Relaxed structures: MoSe2

In a sheet of MoSe2, every Mo atom was replaced by Nb or W. Each began in the structure of MoSe2, and the atoms and the in-plane lattice relaxed within its symmetry.

A sheet of NbSe2, held on the lattice of MoSe2, relaxed in PBEsol (VASP):
3
Lattice="3.2689 0 0 -1.6345 2.831 0 0 0 16.345" pbc="T T F"
Se 0 1.887 6.439
Nb 1.634 0.944 8.172
Se 0 1.887 9.905
